Relaxed structures: Pb4SSeTe2

Shear strain was applied to Pb4SSeTe2 between [100] and [010]. The strain is the decrease of the right angle between them, in hundredths of a radian. Indices refer to the conventional cell of the ordered crystal (P2/m). On the hexagonal axes of the simpler crystal in which S and Se aren't told apart, [010] is of the type <11-20> and [100] is of the type <10-10>. Only the atoms relaxed in the strained cells.

Pb4SSeTe2 (P2/m), +1.8% shear strain between [100] and [010], relaxed in PBE:
{"group": "P-1", "cell": {"a": 4.482, "b": 7.764, "c": 7.765, "alpha": 70.47, "beta": 89.66, "gamma": 88.97}, "sites": [["Pb", "2i", 0.0022, 0.2383, 0.772], ["Pb", "2i", 0.4989, 0.2516, 0.2303], ["S", "1d", 0.5, 0, 0], ["Se", "1c", 0, 0.5, 0], ["Te", "1b", 0, 0, 0.5], ["Te", "1h", 0.5, 0.5, 0.5]]}

Pb4SSeTe2 (P2/m), +3.6% shear strain between [100] and [010], relaxed in PBE:
{"group": "P-1", "cell": {"a": 4.482, "b": 7.765, "c": 7.765, "alpha": 70.47, "beta": 89.31, "gamma": 87.94}, "sites": [["Pb", "2i", 0.0043, 0.2385, 0.7719], ["Pb", "2i", 0.4977, 0.2515, 0.2303], ["S", "1d", 0.5, 0, 0], ["Se", "1c", 0, 0.5, 0], ["Te", "1b", 0, 0, 0.5], ["Te", "1h", 0.5, 0.5, 0.5]]}

Pb4SSeTe2 (P2/m), +5.4% shear strain between [100] and [010], relaxed in PBE:
{"group": "P-1", "cell": {"a": 4.483, "b": 7.766, "c": 7.767, "alpha": 70.46, "beta": 86.91, "gamma": 88.97}, "sites": [["Pb", "2i", 0.0066, 0.7718, 0.2388], ["Pb", "2i", 0.4965, 0.2303, 0.2512], ["S", "1d", 0.5, 0, 0], ["Se", "1b", 0, 0, 0.5], ["Te", "1c", 0, 0.5, 0], ["Te", "1h", 0.5, 0.5, 0.5]]}
